Relaxed structures: Sc2In2GaN5

Films of Sc2In2GaN5 were cut with (100) or (110) faces. Each has the bulk's composition, and bare surfaces. Indices refer to the conventional cell of the ordered crystal (C2/m). The in-plane lattice was held at the bulk's, and all atoms relaxed.

Sc2In2GaN5 (C2/m), relaxed in r2SCAN+rVV10:
{"group": "C2/m", "cell": {"a": 10.603, "b": 3.192, "c": 7.77, "beta": 119.56}, "sites": [["Ga", "2b", 0, 0.5, 0], ["In", "4i", 0.203, 0.5, 0.7989], ["N", "2d", 0, 0.5, 0.5], ["N", "4i", 0.0933, 0, 0.9085], ["N", "4i", 0.1935, 0.5, 0.3011], ["Sc", "4i", 0.0979, 0, 0.3936]]}

The (100) surface of Sc2In2GaN5 (C2/m), 13.8 Å film, relaxed in r2SCAN:
30
Lattice="7.79 0 0 0 3.1997 0 0 0 25.9608" pbc="T T F"
In 0.415 0 6.589
N 4.257 0 6.681
Sc 5.298 1.6 7.389
N 1.58 1.6 7.601
Ga 2.927 0 8.023
N 6.723 0 8.28
N 3.965 1.6 9.206
Sc 0.165 1.6 9.324
In 5.295 0 10.217
N 1.269 0 10.257
In 2.648 1.6 11.045
N 6.577 1.6 11.184
Sc 0.02 0 12.113
N 4.057 0 12.101
N 1.351 1.6 12.98
Ga 5.246 1.6 12.98
Sc 2.681 0 13.848
N 6.434 0 13.86
N 3.914 1.6 14.777
In 0.054 1.6 14.915
N 1.432 0 15.704
In 5.196 0 15.744
Sc 2.537 1.6 16.637
N 6.526 1.6 16.754
N 3.768 0 17.681
Ga 7.564 0 17.937
N 1.121 1.6 18.36
Sc 5.194 1.6 18.572
N 6.234 0 19.28
In 2.286 0 19.372

The (100) surface of Sc2In2GaN5 (C2/m), 13.8 Å film, relaxed in PBEsol:
30
Lattice="7.7614 0 0 0 3.1897 0 0 0 25.9608" pbc="T T F"
In 0.396 0 6.595
N 4.256 0 6.7
Sc 5.288 1.595 7.428
N 1.565 1.595 7.619
Ga 2.907 0 8.032
N 6.688 0 8.307
N 3.947 1.595 9.215
Sc 0.16 1.595 9.336
In 5.281 0 10.229
N 1.252 0 10.26
In 2.633 1.595 11.046
N 6.566 1.595 11.198
Sc 0.022 0 12.118
N 4.043 0 12.102
N 1.346 1.595 12.98
Ga 5.226 1.595 12.98
Sc 2.67 0 13.843
N 6.41 0 13.858
N 3.887 1.595 14.763
In 0.058 1.595 14.915
N 1.439 0 15.701
In 5.172 0 15.732
Sc 2.531 1.595 16.625
N 6.506 1.595 16.746
N 3.765 0 17.654
Ga 7.546 0 17.929
N 1.127 1.595 18.342
Sc 5.165 1.595 18.533
N 6.197 0 19.26
In 2.296 0 19.366

The (100) surface of Sc2In2GaN5 (C2/m), 13.8 Å film, relaxed in r2SCAN+rVV10:
30
Lattice="7.7702 0 0 0 3.1924 0 0 0 25.9608" pbc="T T F"
In 0.41 0 6.597
N 4.227 0 6.696
Sc 5.279 1.596 7.398
N 1.566 1.596 7.616
Ga 2.906 0 8.053
N 6.694 0 8.291
N 3.949 1.596 9.216
Sc 0.158 1.596 9.33
In 5.28 0 10.221
N 1.268 0 10.257
In 2.64 1.596 11.054
N 6.56 1.596 11.189
Sc 0.02 0 12.113
N 4.046 0 12.103
N 1.347 1.596 12.98
Ga 5.232 1.596 12.98
Sc 2.675 0 13.848
N 6.419 0 13.857
N 3.905 1.596 14.772
In 0.054 1.596 14.907
N 1.426 0 15.704
In 5.185 0 15.739
Sc 2.536 1.596 16.63
N 6.516 1.596 16.744
N 3.771 0 17.67
Ga 7.558 0 17.908
N 1.128 1.596 18.345
Sc 5.186 1.596 18.563
N 6.238 0 19.265
In 2.284 0 19.364

The (110) surface of Sc2In2GaN5 (C2/m), 12.1 Å film, relaxed in r2SCAN:
40
Lattice="5.5499 0.0011 0 -1.8698 6.8648 0 0 0 24.496" pbc="T T F"
N 0.98 0.294 6.559
Sc 3.263 3.932 6.727
N 4.092 2.195 7.167
In 0.306 5.536 7.186
Ga 4.983 0.517 7.713
N 1.445 3.773 7.664
In 2.147 1.585 7.97
N 4.088 4.856 8.338
N 1.51 6.654 8.821
Sc -0.501 3.079 8.982
N 0.383 1.148 9.484
Sc 2.317 4.655 9.54
In -0.559 6.1 10.122
N 3.321 2.655 10.208
Ga 4.064 0.744 10.67
N 0.46 4.156 10.736
In 1.438 2.205 11.329
N 3.141 5.655 11.296
N 2.39 0.282 11.882
Sc 4.169 3.61 11.98
Sc 1.37 5.235 12.516
N 5.019 1.698 12.614
N 2.399 3.19 13.2
In -1.449 6.639 13.167
Ga 3.346 1.236 13.826
N -0.47 4.688 13.76
N 2.218 6.19 14.288
In 0.549 2.744 14.374
N 1.477 0.832 15.012
Sc 3.223 4.19 14.956
Sc 0.491 5.764 15.514
N 4.03 2.191 15.675
N 1.451 3.989 16.158
In 5.263 0.395 16.526
Ga 2.426 1.464 16.783
N 4.094 5.072 16.832
In -0.317 3.308 17.31
N 1.448 6.65 17.329
Sc 2.277 4.913 17.769
N 0.88 1.685 17.937

The (110) surface of Sc2In2GaN5 (C2/m), 12.1 Å film, relaxed in PBEsol:
40
Lattice="5.5315 -0.0001 0 -1.8651 6.8409 0 0 0 24.496" pbc="T T F"
N 1 0.307 6.569
Sc 3.249 3.921 6.747
N 4.099 2.201 7.177
In 0.314 5.522 7.208
Ga 4.982 0.51 7.725
N 1.444 3.762 7.692
In 2.161 1.589 7.999
N 4.067 4.844 8.343
N 1.513 6.64 8.845
Sc -0.489 3.077 8.988
N 0.381 1.147 9.508
Sc 2.314 4.635 9.556
In -0.554 6.081 10.132
N 3.312 2.666 10.203
Ga 4.066 0.753 10.686
N 0.457 4.15 10.741
In 1.438 2.204 11.334
N 3.131 5.615 11.306
N 2.393 0.289 11.901
Sc 4.154 3.607 11.977
Sc 1.366 5.206 12.519
N 4.992 1.682 12.595
N 2.388 3.198 13.19
In -1.45 6.608 13.162
Ga 3.318 1.218 13.81
N -0.469 4.663 13.755
N 2.208 6.147 14.293
In 0.541 2.732 14.364
Sc 3.205 4.177 14.94
N 1.472 0.825 14.988
Sc 0.476 5.736 15.508
N 4.006 2.172 15.651
N 1.452 3.969 16.153
In 5.224 0.383 16.497
Ga 2.402 1.461 16.771
N 4.075 5.051 16.804
In -0.326 3.291 17.288
N 1.42 6.612 17.319
Sc 2.27 4.891 17.749
N 0.853 1.664 17.927

The (110) surface of Sc2In2GaN5 (C2/m), 12.1 Å film, relaxed in r2SCAN+rVV10:
40
Lattice="5.5369 0.0006 0 -1.866 6.8477 0 0 0 24.496" pbc="T T F"
N 0.999 0.325 6.584
Sc 3.256 3.927 6.731
N 4.095 2.198 7.18
In 0.317 5.541 7.195
Ga 4.986 0.519 7.733
N 1.443 3.772 7.679
In 2.165 1.599 8.022
N 4.08 4.862 8.339
N 1.509 6.648 8.849
Sc -0.49 3.087 8.979
N 0.383 1.152 9.506
Sc 2.315 4.657 9.546
In -0.545 6.092 10.131
N 3.305 2.654 10.199
Ga 4.074 0.758 10.697
N 0.458 4.156 10.739
In 1.432 2.205 11.333
N 3.142 5.635 11.305
N 2.393 0.29 11.909
Sc 4.154 3.612 11.973
Sc 1.372 5.211 12.524
N 4.998 1.685 12.587
N 2.383 3.188 13.191
In -1.443 6.617 13.163
Ga 3.318 1.217 13.799
N -0.469 4.665 13.757
N 2.22 6.168 14.297
In 0.533 2.729 14.365
N 1.472 0.822 14.99
Sc 3.211 4.166 14.95
Sc 0.479 5.735 15.517
N 4.017 2.175 15.647
N 1.446 3.96 16.158
In 5.227 0.375 16.474
Ga 2.405 1.456 16.763
N 4.083 5.05 16.817
In -0.328 3.281 17.301
N 1.431 6.625 17.316
Sc 2.27 4.896 17.765
N 0.855 1.649 17.912
